Tetragonal HfIrRhIn from first principles

This crystal was built from ZrIrRhIn (I-4m2) by replacing Zr by Hf.

r2SCAN: meta-GGA DFT (our DFT code), gave the structure
HSE06: hybrid DFT (our DFT code), relaxed for itself

Computing times, on virtual CPUs of a shared AMD EPYC server
Method | k-points | One run
r2SCAN (our DFT code) | 11×11×11 | 74 s on 1 CPU
r2SCAN-L (VASP) | 11×11×11 | not given
rSCAN (GPAW) | 11×11×11 | not given
HSE06 (our DFT code) | 9×9×9 | 42 s on 6 CPUs
HSE12s (our DFT code) | 9×9×9 | 41 s on 6 CPUs
One run is the wall time to compute the 4-atom cell from scratch, at fixed geometry with those k-points, plus any analysis of its bands, orbitals and charges, which differs between methods.

The plasma energy is the unscreened one, from the bands' slopes on the Fermi surface, which was sampled on a fine grid of its own, and not on the k-mesh. It is not the plasmon's energy, which is shifted by transitions between bands. Among metals that have been measured, Drude fits to optical data mostly come within 10% of such values for simple and noble metals. They are up to about 40% lower for transition metals and their compounds, and lower still for strongly correlated ones. The mean over directions is a root mean square, and can be far from the value in any one direction: here the values in the basal plane and along c differ by a factor of up to 4.4. Spin-orbit coupling can matter with Hf and Ir: in tests on metals with 5d elements, it lowered the plasma energy by 5% typically and 17% at most. The resistivity is only the part that phonons cause in a perfect, ordered crystal, by the Boltzmann equation with harmonic phonons and no thermal expansion. In tests, half of 74 compounds measured 1.1 to 2 times r2SCAN's value, or 1.2 to 2.1 times PBEsol's, in part from their defects. A quarter measured more, carbides often several times as much, and a few about a third less than was computed. Spin-orbit coupling is left out, and can matter with Hf or Ir: in tests with Ta, W, Re, Ir and Pt, leaving it out put the resistivity 4 to 36% low. The mean over directions is the inverse of the mean conductivity, and is near a polycrystal's value. HSE06 tends to make a metal's bands too wide and its moments too large, so a GGA is often nearer to measurement.

The crystal is tetragonal (I-4m2). Its primitive cell in POSCAR format:
HfIrRhIn
1.0
-2.1704 2.1704 3.5555
2.1704 -2.1704 3.5555
2.1704 2.1704 -3.5555
Hf Rh In Ir
1 1 1 1
Direct
0 0 0
0.25 0.75 0.5
0.5 0.5 0
0.75 0.25 0.5

Formation energy (eV/atom): r2SCAN gives −0.824, HSE06 gives −0.945
Volume per atom (Å³): r2SCAN gives 16.75, HSE06 gives 16.68
Resistivity from phonons at 300 K (mean over directions), in μΩ cm: r2SCAN gives 9.9
Drude plasma energy (mean over directions), in eV: r2SCAN gives 4.95

It has no band gap in r2SCAN. It has none in HSE06 or HSE12s either.

At 0 K, r2SCAN finds no imaginary vibration in a supercell of 256 atoms.